Relaxed structures: Pd2Ge

Shear strain was applied to Pd2Ge between [0001] and [11-20]. The strain is the decrease of the right angle between them, in hundredths of a radian. Only the atoms relaxed in the strained cells.

Pd2Ge (P-62m), relaxed in SG4 (VASP):
{"group": "P-62m", "cell": {"a": 6.68, "c": 3.423}, "sites": [["Ge", "1a", 0, 0, 0], ["Ge", "2d", "1/3", "2/3", 0.5], ["Pd", "3f", 0, 0.608, 0], ["Pd", "3g", 0, 0.2685, 0.5]]}

Pd2Ge (P-62m), relaxed in r2SCAN+D3(BJ)-ATM (our DFT code):
{"group": "P-62m", "cell": {"a": 6.668, "c": 3.481}, "sites": [["Ge", "1a", 0, 0, 0], ["Ge", "2d", "1/3", "2/3", 0.5], ["Pd", "3f", 0, 0.6068, 0], ["Pd", "3g", 0, 0.2672, 0.5]]}

Pd2Ge (P-62m), relaxed in HSE12 (our DFT code):
{"group": "P-62m", "cell": {"a": 6.665, "c": 3.47}, "sites": [["Ge", "1a", 0, 0, 0], ["Ge", "2d", "1/3", "2/3", 0.5], ["Pd", "3f", 0, 0.6061, 0], ["Pd", "3g", 0, 0.2665, 0.5]]}

Pd2Ge (P-62m), +1.8% shear strain between [0001] and [11-20], relaxed in r2SCAN (our DFT code):
{"group": "Cm", "cell": {"a": 6.683, "b": 11.574, "c": 3.5, "beta": 91.03}, "sites": [["Ge", "2a", 0.0001, 0, 0], ["Ge", "4b", 0.5, 0.1666, 0.4999], ["Pd", "2a", 0.2331, 0.5, 0.4978], ["Pd", "2a", 0.3931, 0, 0.9994], ["Pd", "4b", 0.1335, 0.1336, 0.5011], ["Pd", "4b", 0.3033, 0.3035, 0.0003]]}

Pd2Ge (P-62m), +1.8% shear strain between [0001] and [11-20], relaxed in PBEsol (our DFT code):
{"group": "Cm", "cell": {"a": 6.67, "b": 11.553, "c": 3.439, "beta": 91.03}, "sites": [["Ge", "2a", 0.0001, 0, 0], ["Ge", "4b", 0.5, 0.1666, 0.5], ["Pd", "2a", 0.2318, 0.5, 0.4977], ["Pd", "2a", 0.3921, 0, 0.9993], ["Pd", "4b", 0.1342, 0.1342, 0.5012], ["Pd", "4b", 0.3038, 0.304, 0.0004]]}

Pd2Ge (P-62m), +1.8% shear strain between [0001] and [11-20], relaxed in r2SCAN+D3(BJ)-ATM (our DFT code):
{"group": "Cm", "cell": {"a": 6.668, "b": 11.549, "c": 3.481, "beta": 91.03}, "sites": [["Ge", "2a", 0.0001, 0, 0], ["Ge", "4b", 0.5, 0.1666, 0.5], ["Pd", "2a", 0.2329, 0.5, 0.4978], ["Pd", "2a", 0.3932, 0, 0.9993], ["Pd", "4b", 0.1336, 0.1336, 0.5011], ["Pd", "4b", 0.3033, 0.3034, 0.0004]]}

Pd2Ge (P-62m), +1.8% shear strain between [0001] and [11-20], relaxed in HSE06 (our DFT code):
{"group": "Cm", "cell": {"a": 6.678, "b": 11.566, "c": 3.476, "beta": 91.03}, "sites": [["Ge", "2a", 0.0001, 0, 0], ["Ge", "4b", 0.5, 0.1666, 0.4999], ["Pd", "2a", 0.2334, 0.5, 0.4981], ["Pd", "2a", 0.3937, 0, 0.9994], ["Pd", "4b", 0.1334, 0.1334, 0.501], ["Pd", "4b", 0.303, 0.3032, 0.0003]]}

Pd2Ge (P-62m), +3.6% shear strain between [0001] and [11-20], relaxed in r2SCAN (our DFT code):
{"group": "Cm", "cell": {"a": 6.684, "b": 11.574, "c": 3.5, "beta": 92.06}, "sites": [["Ge", "2a", 0.0005, 0, 0.0001], ["Ge", "4b", 0.4999, 0.1665, 0.4997], ["Pd", "2a", 0.2335, 0.5, 0.4957], ["Pd", "2a", 0.3932, 0, 0.9988], ["Pd", "4b", 0.1336, 0.1336, 0.5023], ["Pd", "4b", 0.3029, 0.3036, 0.0008]]}

Pd2Ge (P-62m), +3.6% shear strain between [0001] and [11-20], relaxed in PBEsol (our DFT code):
{"group": "Cm", "cell": {"a": 6.671, "b": 11.553, "c": 3.44, "beta": 92.06}, "sites": [["Ge", "2a", 0.0006, 0, 0.0001], ["Ge", "4b", 0.4998, 0.1665, 0.4997], ["Pd", "2a", 0.2322, 0.5, 0.4954], ["Pd", "2a", 0.3921, 0, 0.9985], ["Pd", "4b", 0.1342, 0.1343, 0.5024], ["Pd", "4b", 0.3035, 0.3041, 0.0009]]}

Pd2Ge (P-62m), +3.6% shear strain between [0001] and [11-20], relaxed in r2SCAN+D3(BJ)-ATM (our DFT code):
{"group": "Cm", "cell": {"a": 6.669, "b": 11.549, "c": 3.482, "beta": 92.06}, "sites": [["Ge", "2a", 0.0006, 0, 0.0001], ["Ge", "4b", 0.4999, 0.1665, 0.4997], ["Pd", "2a", 0.2334, 0.5, 0.4956], ["Pd", "2a", 0.3933, 0, 0.9987], ["Pd", "4b", 0.1336, 0.1337, 0.5023], ["Pd", "4b", 0.3029, 0.3036, 0.0008]]}

Pd2Ge (P-62m), +3.6% shear strain between [0001] and [11-20], relaxed in HSE06 (our DFT code):
{"group": "Cm", "cell": {"a": 6.679, "b": 11.566, "c": 3.476, "beta": 92.06}, "sites": [["Ge", "2a", 0.0005, 0, 0.0001], ["Ge", "4b", 0.4999, 0.1666, 0.4997], ["Pd", "2a", 0.2338, 0.5, 0.4962], ["Pd", "2a", 0.3937, 0, 0.9989], ["Pd", "4b", 0.1334, 0.1335, 0.502], ["Pd", "4b", 0.3027, 0.3033, 0.0007]]}

Pd2Ge (P-62m), +5.4% shear strain between [0001] and [11-20], relaxed in r2SCAN (our DFT code):
{"group": "Cm", "cell": {"a": 6.685, "b": 11.574, "c": 3.501, "beta": 93.1}, "sites": [["Ge", "2a", 0.0013, 0, 0.0004], ["Ge", "4b", 0.4998, 0.1664, 0.4988], ["Pd", "2a", 0.2342, 0.5, 0.4937], ["Pd", "2a", 0.3933, 0, 0.9983], ["Pd", "4b", 0.1337, 0.1338, 0.5036], ["Pd", "4b", 0.3022, 0.3039, 0.0015]]}

Pd2Ge (P-62m), +5.4% shear strain between [0001] and [11-20], relaxed in PBEsol (our DFT code):
{"group": "Cm", "cell": {"a": 6.673, "b": 11.553, "c": 3.44, "beta": 93.09}, "sites": [["Ge", "2a", 0.0013, 0, 0.0003], ["Ge", "4b", 0.4997, 0.1664, 0.4991], ["Pd", "2a", 0.2329, 0.5, 0.493], ["Pd", "2a", 0.3922, 0, 0.9978], ["Pd", "4b", 0.1342, 0.1345, 0.5038], ["Pd", "4b", 0.3029, 0.3043, 0.0015]]}

Pd2Ge (P-62m), +5.4% shear strain between [0001] and [11-20], relaxed in SG4 (VASP):
{"group": "Cm", "cell": {"a": 6.683, "b": 11.571, "c": 3.424, "beta": 93.09}, "sites": [["Ge", "2a", 0.0012, 0, 0.0003], ["Ge", "4b", 0.4996, 0.1664, 0.4993], ["Pd", "2a", 0.2326, 0.5, 0.4928], ["Pd", "2a", 0.3921, 0, 0.9977], ["Pd", "4b", 0.1343, 0.1346, 0.5039], ["Pd", "4b", 0.3031, 0.3044, 0.0015]]}

Pd2Ge (P-62m), +5.4% shear strain between [0001] and [11-20], relaxed in r2SCAN+D3(BJ)-ATM (our DFT code):
{"group": "Cm", "cell": {"a": 6.67, "b": 11.549, "c": 3.482, "beta": 93.1}, "sites": [["Ge", "2a", 0.0013, 0, 0.0004], ["Ge", "4b", 0.4997, 0.1664, 0.4988], ["Pd", "2a", 0.234, 0.5, 0.4936], ["Pd", "2a", 0.3934, 0, 0.998], ["Pd", "4b", 0.1337, 0.1339, 0.5037], ["Pd", "4b", 0.3022, 0.3038, 0.0015]]}

Pd2Ge (P-62m), +5.4% shear strain between [0001] and [11-20], relaxed in HSE06 (our DFT code):
{"group": "Cm", "cell": {"a": 6.68, "b": 11.566, "c": 3.477, "beta": 93.09}, "sites": [["Ge", "2a", 0.0012, 0, 0.0003], ["Ge", "4b", 0.4997, 0.1664, 0.499], ["Pd", "2a", 0.2343, 0.5, 0.4944], ["Pd", "2a", 0.3938, 0, 0.9984], ["Pd", "4b", 0.1335, 0.1336, 0.5032], ["Pd", "4b", 0.3021, 0.3035, 0.0013]]}

Pd2Ge (P-62m), +5.4% shear strain between [0001] and [11-20], relaxed in HSE12 (our DFT code):
{"group": "Cm", "cell": {"a": 6.668, "b": 11.545, "c": 3.471, "beta": 93.09}, "sites": [["Ge", "2a", 0.0012, 0, 0.0003], ["Ge", "4b", 0.4997, 0.1664, 0.4991], ["Pd", "2a", 0.2345, 0.5, 0.4946], ["Pd", "2a", 0.394, 0, 0.9984], ["Pd", "4b", 0.1334, 0.1335, 0.503], ["Pd", "4b", 0.302, 0.3034, 0.0013]]}
